Relaxed structures: VMo3N4

Shear strain was applied to VMo3N4 between [0001] and [1-100]. The strain is the decrease of the right angle between them, in hundredths of a radian. Only the atoms relaxed in the strained cells.

VMo3N4 (P-6m2), relaxed in r2SCAN+SOC (our DFT code):
{"group": "P-6m2", "cell": {"a": 2.812, "c": 11.227}, "sites": [["Mo", "1a", 0, 0, 0], ["Mo", "2g", 0, 0, 0.2569], ["N", "2h", "1/3", "2/3", 0.1215], ["N", "2i", "2/3", "1/3", 0.3858], ["V", "1b", 0, 0, 0.5]]}

VMo3N4 (P-6m2), relaxed in rev-vdW-DF2 (CP2K):
{"group": "P-6m2", "cell": {"a": 2.819, "c": 11.229}, "sites": [["Mo", "1a", 0, 0, 0], ["Mo", "2g", 0, 0, 0.2565], ["N", "2h", "1/3", "2/3", 0.1226], ["N", "2i", "2/3", "1/3", 0.3855], ["V", "1b", 0, 0, 0.5]]}

VMo3N4 (P-6m2), +1.2% shear strain between [0001] and [1-100], relaxed in r2SCAN (our DFT code):
{"group": "Cm", "cell": {"a": 4.871, "b": 2.812, "c": 11.226, "beta": 90.69}, "sites": [["Mo", "2a", 0.0007, 0, 0.7431], ["Mo", "2a", 0.4994, 0.5, 0.2569], ["Mo", "2a", 0.5, 0.5, 0], ["N", "2a", 0.1661, 0.5, 0.8785], ["N", "2a", 0.1671, 0.5, 0.1215], ["N", "2a", 0.3326, 0, 0.6142], ["N", "2a", 0.3342, 0, 0.3858], ["V", "2a", 0, 0, 0.5]]}

VMo3N4 (P-6m2), +1.2% shear strain between [0001] and [1-100], relaxed in PBEsol (our DFT code):
{"group": "Cm", "cell": {"a": 4.847, "b": 2.798, "c": 11.136, "beta": 90.69}, "sites": [["Mo", "2a", 0.0006, 0, 0.7436], ["Mo", "2a", 0.4995, 0.5, 0.2564], ["Mo", "2a", 0.5, 0.5, 0], ["N", "2a", 0.1664, 0.5, 0.8771], ["N", "2a", 0.1668, 0.5, 0.1229], ["N", "2a", 0.3326, 0, 0.6146], ["N", "2a", 0.3342, 0, 0.3854], ["V", "2a", 0, 0, 0.5]]}

VMo3N4 (P-6m2), +1.2% shear strain between [0001] and [1-100], relaxed in r2SCAN+SOC (our DFT code):
{"group": "Cm", "cell": {"a": 4.871, "b": 2.812, "c": 11.227, "beta": 90.69}, "sites": [["Mo", "2a", 0.0007, 0, 0.7431], ["Mo", "2a", 0.4994, 0.5, 0.2569], ["Mo", "2a", 0.4999, 0.5, 0], ["N", "2a", 0.1661, 0.5, 0.8785], ["N", "2a", 0.1671, 0.5, 0.1215], ["N", "2a", 0.3326, 0, 0.6142], ["N", "2a", 0.3342, 0, 0.3858], ["V", "2a", 0, 0, 0.5]]}

VMo3N4 (P-6m2), +2.4% shear strain between [0001] and [1-100], relaxed in r2SCAN (our DFT code):
{"group": "Cm", "cell": {"a": 4.871, "b": 2.812, "c": 11.227, "beta": 91.38}, "sites": [["Mo", "2a", 0.0014, 0, 0.7431], ["Mo", "2a", 0.4989, 0.5, 0.2569], ["Mo", "2a", 0.4998, 0.5, 0], ["N", "2a", 0.1654, 0.5, 0.8785], ["N", "2a", 0.1673, 0.5, 0.1216], ["N", "2a", 0.332, 0, 0.6143], ["N", "2a", 0.3352, 0, 0.3857], ["V", "2a", 0, 0, 0.5]]}

VMo3N4 (P-6m2), +2.4% shear strain between [0001] and [1-100], relaxed in PBEsol (our DFT code):
{"group": "Cm", "cell": {"a": 4.847, "b": 2.798, "c": 11.136, "beta": 91.38}, "sites": [["Mo", "2a", 0.0012, 0, 0.7436], ["Mo", "2a", 0.4991, 0.5, 0.2564], ["Mo", "2a", 0.4999, 0.5, 0], ["N", "2a", 0.166, 0.5, 0.8772], ["N", "2a", 0.1667, 0.5, 0.1229], ["N", "2a", 0.332, 0, 0.6146], ["N", "2a", 0.3352, 0, 0.3854], ["V", "2a", 0, 0, 0.5]]}

VMo3N4 (P-6m2), +2.4% shear strain between [0001] and [1-100], relaxed in r2SCAN+SOC (our DFT code):
{"group": "Cm", "cell": {"a": 4.871, "b": 2.812, "c": 11.228, "beta": 91.38}, "sites": [["Mo", "2a", 0.0015, 0, 0.7431], ["Mo", "2a", 0.4989, 0.5, 0.2569], ["Mo", "2a", 0.4998, 0.5, 0], ["N", "2a", 0.1653, 0.5, 0.8785], ["N", "2a", 0.1672, 0.5, 0.1215], ["N", "2a", 0.332, 0, 0.6143], ["N", "2a", 0.3352, 0, 0.3857], ["V", "2a", 0, 0, 0.5]]}

VMo3N4 (P-6m2), +3.6% shear strain between [0001] and [1-100], relaxed in r2SCAN (our DFT code):
{"group": "Cm", "cell": {"a": 4.872, "b": 2.812, "c": 11.228, "beta": 92.06}, "sites": [["Mo", "2a", 0.0024, 0, 0.743], ["Mo", "2a", 0.4985, 0.5, 0.2569], ["Mo", "2a", 0.4995, 0.5, 0], ["N", "2a", 0.1644, 0.5, 0.8785], ["N", "2a", 0.1673, 0.5, 0.1216], ["N", "2a", 0.3316, 0, 0.6143], ["N", "2a", 0.3363, 0, 0.3857], ["V", "2a", 0.0001, 0, 0.5]]}

VMo3N4 (P-6m2), +3.6% shear strain between [0001] and [1-100], relaxed in PBEsol (our DFT code):
{"group": "Cm", "cell": {"a": 4.848, "b": 2.798, "c": 11.137, "beta": 92.06}, "sites": [["Mo", "2a", 0.002, 0, 0.7435], ["Mo", "2a", 0.4987, 0.5, 0.2564], ["Mo", "2a", 0.4997, 0.5, 0], ["N", "2a", 0.1654, 0.5, 0.8772], ["N", "2a", 0.1665, 0.5, 0.1229], ["N", "2a", 0.3315, 0, 0.6146], ["N", "2a", 0.3362, 0, 0.3854], ["V", "2a", 0, 0, 0.5]]}

VMo3N4 (P-6m2), +3.6% shear strain between [0001] and [1-100], relaxed in r2SCAN+SOC (our DFT code):
{"group": "Cm", "cell": {"a": 4.871, "b": 2.812, "c": 11.229, "beta": 92.06}, "sites": [["Mo", "2a", 0.0025, 0, 0.743], ["Mo", "2a", 0.4984, 0.5, 0.2569], ["Mo", "2a", 0.4995, 0.5, 0], ["N", "2a", 0.1643, 0.5, 0.8785], ["N", "2a", 0.1672, 0.5, 0.1215], ["N", "2a", 0.3316, 0, 0.6143], ["N", "2a", 0.3363, 0, 0.3857], ["V", "2a", 0.0001, 0, 0.5]]}

VMo3N4 (P-6m2), +3.6% shear strain between [0001] and [1-100], relaxed in rev-vdW-DF2 (CP2K):
{"group": "Cm", "cell": {"a": 4.883, "b": 2.819, "c": 11.231, "beta": 92.06}, "sites": [["Mo", "2a", 0.0022, 0, 0.7434], ["Mo", "2a", 0.4984, 0.5, 0.2566], ["Mo", "2a", 0.4997, 0.5, 0], ["N", "2a", 0.1653, 0.5, 0.8774], ["N", "2a", 0.1666, 0.5, 0.1227], ["N", "2a", 0.3318, 0, 0.6145], ["N", "2a", 0.3359, 0, 0.3855], ["V", "2a", 0, 0, 0.5]]}
